Relaxed structures: La2RhAu3Zn4

One point defect at a time was put into La2RhAu3Zn4: Zn vacancy (site 1 of 3); Au vacancy (4-fold site); Rh-on-Au antisite (5-fold site). The perfect cell has 30 atoms. Its lattice was held, and the atoms relaxed.

A neutral Zn vacancy (site 1 of 3) in La2RhAu3Zn4 (P-4m2), 30-atom cell, relaxed in r2SCAN:
{"group": "C222", "cell": {"a": 6.041, "b": 18.124, "c": 10.963}, "sites": [["Au", "2a", 0, 0, 0], ["Au", "4g", 0, 0.3359, 0], ["Au", "4k", 0.25, 0.25, 0.6422], ["Au", "8l", 0.2467, 0.0833, 0.3646], ["La", "4k", 0.25, 0.25, 0.236], ["La", "8l", 0.2499, 0.0833, 0.7569], ["Rh", "2b", 0, 0.5, 0], ["Rh", "4g", 0, 0.1649, 0], ["Zn", "2c", 0, 0.5, 0.5], ["Zn", "4h", 0, 0.1684, 0.5], ["Zn", "4h", 0, 0.3319, 0.5], ["Zn", "4k", 0.25, 0.25, 0.8773], ["Zn", "8l", 0.2489, 0.0819, 0.1289]]}

A neutral Zn vacancy (site 1 of 3) in La2RhAu3Zn4 (P-4m2), 30-atom cell, relaxed in PBEsol:
{"group": "C222", "cell": {"a": 5.962, "b": 17.887, "c": 10.955}, "sites": [["Au", "2a", 0, 0, 0], ["Au", "4g", 0, 0.3353, 0], ["Au", "4k", 0.25, 0.25, 0.6413], ["Au", "8l", 0.2421, 0.0816, 0.3641], ["La", "4k", 0.25, 0.25, 0.2376], ["La", "8l", 0.2486, 0.4166, 0.7588], ["Rh", "2b", 0, 0.5, 0], ["Rh", "4g", 0, 0.1654, 0], ["Zn", "2c", 0, 0.5, 0.5], ["Zn", "4h", 0, 0.168, 0.5], ["Zn", "4h", 0, 0.3338, 0.5], ["Zn", "4k", 0.25, 0.25, 0.874], ["Zn", "8l", 0.2484, 0.0823, 0.1307]]}

A neutral Zn vacancy (site 1 of 3) in La2RhAu3Zn4 (P-4m2), 30-atom cell, relaxed in r2SCAN+SOC:
{"group": "C222", "cell": {"a": 6.033, "b": 18.098, "c": 10.928}, "sites": [["Au", "2a", 0, 0, 0], ["Au", "4g", 0, 0.3363, 0], ["Au", "4k", 0.25, 0.25, 0.6424], ["Au", "8l", 0.2467, 0.0834, 0.3652], ["La", "4k", 0.25, 0.25, 0.2364], ["La", "8l", 0.2496, 0.0833, 0.755], ["Rh", "2b", 0, 0.5, 0], ["Rh", "4g", 0, 0.1644, 0], ["Zn", "2c", 0, 0.5, 0.5], ["Zn", "4h", 0, 0.1686, 0.5], ["Zn", "4h", 0, 0.3316, 0.5], ["Zn", "4k", 0.25, 0.25, 0.8778], ["Zn", "8l", 0.2491, 0.0817, 0.1296]]}

A neutral Au vacancy (4-fold site) in La2RhAu3Zn4 (P-4m2), 30-atom cell, relaxed in r2SCAN:
{"group": "C222", "cell": {"a": 6.041, "b": 18.124, "c": 10.963}, "sites": [["Au", "4g", 0, 0.3334, 0], ["Au", "4k", 0.25, 0.25, 0.6242], ["Au", "8l", 0.2407, 0.0786, 0.3444], ["La", "4k", 0.25, 0.25, 0.2494], ["La", "8l", 0.2333, 0.4171, 0.7724], ["Rh", "2b", 0, 0.5, 0], ["Rh", "4g", 0, 0.1792, 0], ["Zn", "2c", 0, 0.5, 0.5], ["Zn", "2d", 0, 0, 0.5], ["Zn", "4h", 0, 0.1578, 0.5], ["Zn", "4h", 0, 0.3448, 0.5], ["Zn", "4k", 0.25, 0.25, 0.8607], ["Zn", "8l", 0.2095, 0.0784, 0.0986]]}

A neutral Au vacancy (4-fold site) in La2RhAu3Zn4 (P-4m2), 30-atom cell, relaxed in PBEsol:
{"group": "C222", "cell": {"a": 5.962, "b": 17.887, "c": 10.955}, "sites": [["Au", "4g", 0, 0.3366, 0], ["Au", "4k", 0.25, 0.25, 0.6248], ["Au", "8l", 0.2367, 0.0786, 0.3405], ["La", "4k", 0.25, 0.25, 0.2432], ["La", "8l", 0.2269, 0.417, 0.7717], ["Rh", "2b", 0, 0.5, 0], ["Rh", "4g", 0, 0.1822, 0], ["Zn", "2c", 0, 0.5, 0.5], ["Zn", "2d", 0, 0, 0.5], ["Zn", "4h", 0, 0.1574, 0.5], ["Zn", "4h", 0, 0.3456, 0.5], ["Zn", "4k", 0.25, 0.25, 0.8584], ["Zn", "8l", 0.1929, 0.0745, 0.0938]]}

A neutral Au vacancy (4-fold site) in La2RhAu3Zn4 (P-4m2), 30-atom cell, relaxed in r2SCAN+SOC:
{"group": "C222", "cell": {"a": 6.033, "b": 18.098, "c": 10.928}, "sites": [["Au", "4g", 0, 0.333, 0], ["Au", "4k", 0.25, 0.25, 0.6237], ["Au", "8l", 0.2414, 0.0787, 0.3453], ["La", "4k", 0.25, 0.25, 0.252], ["La", "8l", 0.2342, 0.417, 0.7709], ["Rh", "2b", 0, 0.5, 0], ["Rh", "4g", 0, 0.1788, 0], ["Zn", "2c", 0, 0.5, 0.5], ["Zn", "2d", 0, 0, 0.5], ["Zn", "4h", 0, 0.1576, 0.5], ["Zn", "4h", 0, 0.3447, 0.5], ["Zn", "4k", 0.25, 0.25, 0.8603], ["Zn", "8l", 0.2126, 0.0792, 0.1008]]}

A neutral Rh-on-Au antisite (5-fold site) in La2RhAu3Zn4 (P-4m2), 30-atom cell, relaxed in r2SCAN:
30
Lattice="4.2718 4.2718 0 8.5437 -4.2718 0 0 0 -10.9627" pbc="T T T"
Au 6.312 -2.077 -10.958
Au 2.232 2.077 -10.958
Rh 8.488 0.085 -10.94
Rh 4.327 4.187 -10.94
Zn 10.68 0 -9.663
Zn 2.181 -0.039 -9.53
Zn 6.362 0.039 -9.53
La 8.544 -2.136 -8.481
La 8.548 2.109 -8.268
La 4.268 2.162 -8.268
Au 10.68 0 -7.064
Au 2.092 0.048 -6.958
Au 6.451 -0.048 -6.958
Zn 4.272 0 -5.497
Zn 6.408 2.136 -5.497
Zn 8.49 -4.098 -5.427
Zn 6.579 -2.189 -5.426
Zn 10.508 -2.083 -5.426
Zn 8.597 -0.174 -5.427
Au 8.59 2.094 -4.06
Au 4.225 2.178 -4.06
Rh 8.544 -2.136 -3.76
La 6.507 -0.078 -2.743
La 2.037 0.078 -2.743
La 10.68 0 -2.595
Zn 4.221 -2.077 -1.478
Zn 4.322 2.077 -1.478
Zn 8.544 -2.136 -1.251
Rh 4.272 0 -0.004
Au 6.408 2.136 -0.018

A neutral Rh-on-Au antisite (5-fold site) in La2RhAu3Zn4 (P-4m2), 30-atom cell, relaxed in PBEsol:
30
Lattice="4.2159 4.2159 0 8.4318 -4.2159 0 0 0 -10.9549" pbc="T T T"
Au 6.22 -2.05 -10.95
Au 2.212 2.05 -10.95
Rh 8.374 0.09 -10.93
Rh 4.274 4.125 -10.93
Zn 10.54 0 -9.633
Zn 2.158 -0.039 -9.502
Zn 6.273 0.039 -9.502
La 8.432 -2.108 -8.5
La 4.212 2.137 -8.26
La 8.436 2.079 -8.26
Au 10.54 0 -7.066
Au 6.371 -0.055 -6.962
Au 2.061 0.055 -6.962
Zn 4.216 0 -5.497
Zn 6.324 2.108 -5.498
Zn 8.379 -4.047 -5.421
Zn 6.491 -2.163 -5.418
Zn 10.372 -2.053 -5.418
Zn 8.484 -0.169 -5.421
Au 4.172 2.149 -4.051
Au 8.476 2.067 -4.051
Rh 8.432 -2.108 -3.733
La 6.42 -0.08 -2.743
La 2.011 0.08 -2.743
La 10.54 0 -2.59
Zn 4.161 -2.048 -1.505
Zn 4.271 2.048 -1.505
Zn 8.432 -2.108 -1.25
Rh 4.216 0 -0.01
Au 6.324 2.108 -0.017

A neutral Rh-on-Au antisite (5-fold site) in La2RhAu3Zn4 (P-4m2), 30-atom cell, relaxed in r2SCAN+SOC:
30
Lattice="4.2658 4.2658 0 8.5315 -4.2658 0 0 0 -10.9277" pbc="T T T"
Au 6.302 -2.075 -10.921
Rh 8.476 0.086 -10.908
Au 2.229 2.075 -10.921
Rh 4.322 4.18 -10.908
Zn 10.664 0 -9.627
Zn 2.178 -0.038 -9.497
Zn 6.353 0.038 -9.497
La 8.532 -2.133 -8.433
La 8.537 2.107 -8.227
La 4.261 2.159 -8.227
Au 10.664 0 -7.039
Au 2.094 0.042 -6.933
Au 6.437 -0.042 -6.933
Zn 4.266 0 -5.475
Zn 6.399 2.133 -5.473
Zn 8.479 -4.096 -5.417
Zn 6.566 -2.184 -5.416
Zn 10.498 -2.082 -5.416
Zn 8.584 -0.169 -5.417
Au 8.581 2.088 -4.051
Au 4.216 2.178 -4.051
Rh 8.532 -2.133 -3.75
La 6.489 -0.073 -2.743
La 2.043 0.073 -2.743
La 10.664 0 -2.594
Zn 4.216 -2.076 -1.478
Zn 4.315 2.076 -1.478
Zn 8.532 -2.133 -1.245
Rh 4.266 0 -0.008
Au 6.399 2.133 -0.019
